Relaxed structures: CoCu2

Films of CoCu2 with (001) faces were cut to different thicknesses. Each has the bulk's composition, and bare surfaces. The in-plane lattice was held at the bulk's, and all atoms relaxed.

The (001) surface of CoCu2 (I4/mmm), 5.6 Å film, spin-polarized, relaxed in PBE (VASP):
3
Lattice="2.4929 0 0 0 2.4929 0 0 0 16.7155" pbc="T T F"
Cu 0 0 6.551
Co 1.246 1.246 8.358
Cu 0 0 10.165

The (001) surface of CoCu2 (I4/mmm), 11.2 Å film, spin-polarized, relaxed in PBE (VASP):
6
Lattice="2.4929 0 0 0 2.4929 0 0 0 22.332" pbc="T T F"
Cu 0 0 6.546
Co 1.246 1.246 8.346
Cu 0 0 10.215
Cu 1.246 1.246 12.117
Co 0 0 13.986
Cu 1.246 1.246 15.786

The (001) surface of CoCu2 (I4/mmm), 16.8 Å film, spin-polarized, relaxed in PBE (VASP):
9
Lattice="2.4929 0 0 0 2.4929 0 0 0 27.9484" pbc="T T F"
Cu 0 0 6.536
Co 1.246 1.246 8.337
Cu 0 0 10.205
Cu 1.246 1.246 12.109
Co 0 0 13.974
Cu 1.246 1.246 15.839
Cu 0 0 17.744
Co 1.246 1.246 19.611
Cu 0 0 21.412

The (001) surface of CoCu2 (I4/mmm), 22.5 Å film, spin-polarized, relaxed in PBE (VASP):
12
Lattice="2.4929 0 0 0 2.4929 0 0 0 33.5649" pbc="T T F"
Cu 0 0 6.549
Co 1.246 1.246 8.346
Cu 0 0 10.209
Cu 1.246 1.246 12.112
Co 0 0 13.973
Cu 1.246 1.246 15.832
Cu 0 0 17.733
Co 1.246 1.246 19.592
Cu 0 0 21.453
Cu 1.246 1.246 23.355
Co 0 0 25.219
Cu 1.246 1.246 27.015
